Relaxed structures: Mg2Ni2Si3

A uniaxial stress strained Mg2Ni2Si3 along [100]. Positive strain is tensile. Indices refer to the conventional cell of the ordered crystal (C2/m). The atoms and the rest of the lattice relaxed, so that the only stress is the imposed one.

Mg2Ni2Si3 (C2/m), -2% uniaxial strain along [100], relaxed in r2SCAN (VASP):
{"group": "C2/m", "cell": {"a": 8.997, "b": 3.776, "c": 6.286, "beta": 116.21}, "sites": [["Mg", "4i", 0.1559, 0.5, 0.7957], ["Ni", "4i", 0.1284, 0.5, 0.219], ["Si", "2a", 0, 0, 0], ["Si", "4i", 0.122, 0, 0.4491]]}

Mg2Ni2Si3 (C2/m), -2% uniaxial strain along [100], relaxed in PBEsol (VASP):
{"group": "C2/m", "cell": {"a": 8.993, "b": 3.774, "c": 6.299, "beta": 116.18}, "sites": [["Mg", "4i", 0.156, 0.5, 0.7955], ["Ni", "4i", 0.1284, 0.5, 0.2182], ["Si", "2a", 0, 0, 0], ["Si", "4i", 0.1221, 0, 0.4494]]}

Mg2Ni2Si3 (C2/m), -1% uniaxial strain along [100], relaxed in r2SCAN (VASP):
{"group": "C2/m", "cell": {"a": 9.089, "b": 3.773, "c": 6.286, "beta": 116.53}, "sites": [["Mg", "4i", 0.1554, 0.5, 0.7955], ["Ni", "4i", 0.1282, 0.5, 0.219], ["Si", "2a", 0, 0, 0], ["Si", "4i", 0.1222, 0, 0.4495]]}

Mg2Ni2Si3 (C2/m), -1% uniaxial strain along [100], relaxed in PBEsol (VASP):
{"group": "C2/m", "cell": {"a": 9.085, "b": 3.77, "c": 6.299, "beta": 116.51}, "sites": [["Mg", "4i", 0.1556, 0.5, 0.7954], ["Ni", "4i", 0.1282, 0.5, 0.2182], ["Si", "2a", 0, 0, 0], ["Si", "4i", 0.1223, 0, 0.4498]]}

Mg2Ni2Si3 (C2/m), +1% uniaxial strain along [100], relaxed in r2SCAN (VASP):
{"group": "C2/m", "cell": {"a": 9.273, "b": 3.766, "c": 6.291, "beta": 117.13}, "sites": [["Mg", "4i", 0.1543, 0.5, 0.795], ["Ni", "4i", 0.128, 0.5, 0.2189], ["Si", "2a", 0, 0, 0], ["Si", "4i", 0.1228, 0, 0.4504]]}

Mg2Ni2Si3 (C2/m), +1% uniaxial strain along [100], relaxed in PBEsol (VASP):
{"group": "C2/m", "cell": {"a": 9.269, "b": 3.761, "c": 6.305, "beta": 117.13}, "sites": [["Mg", "4i", 0.1545, 0.5, 0.795], ["Ni", "4i", 0.1279, 0.5, 0.218], ["Si", "2a", 0, 0, 0], ["Si", "4i", 0.1229, 0, 0.4507]]}

Mg2Ni2Si3 (C2/m), +2% uniaxial strain along [100], relaxed in r2SCAN (VASP):
{"group": "C2/m", "cell": {"a": 9.365, "b": 3.763, "c": 6.295, "beta": 117.43}, "sites": [["Mg", "4i", 0.1535, 0.5, 0.7948], ["Ni", "4i", 0.1279, 0.5, 0.2187], ["Si", "2a", 0, 0, 0], ["Si", "4i", 0.1233, 0, 0.4507]]}

Mg2Ni2Si3 (C2/m), +2% uniaxial strain along [100], relaxed in PBEsol (VASP):
{"group": "C2/m", "cell": {"a": 9.36, "b": 3.756, "c": 6.311, "beta": 117.44}, "sites": [["Mg", "4i", 0.1538, 0.5, 0.7948], ["Ni", "4i", 0.1279, 0.5, 0.2178], ["Si", "2a", 0, 0, 0], ["Si", "4i", 0.1234, 0, 0.4511]]}

Mg2Ni2Si3 (C2/m), +2% uniaxial strain along [100], other dimensions held, relaxed in r2SCAN (VASP):
{"group": "C2/m", "cell": {"a": 9.365, "b": 3.77, "c": 6.314, "beta": 117.29}, "sites": [["Mg", "4i", 0.1537, 0.5, 0.7948], ["Ni", "4i", 0.1278, 0.5, 0.2189], ["Si", "2a", 0, 0, 0], ["Si", "4i", 0.1235, 0, 0.4506]]}

Mg2Ni2Si3 (C2/m), +2% uniaxial strain along [100], other dimensions held, relaxed in PBEsol (VASP):
{"group": "C2/m", "cell": {"a": 9.36, "b": 3.766, "c": 6.327, "beta": 117.28}, "sites": [["Mg", "4i", 0.154, 0.5, 0.7948], ["Ni", "4i", 0.1278, 0.5, 0.218], ["Si", "2a", 0, 0, 0], ["Si", "4i", 0.1236, 0, 0.451]]}
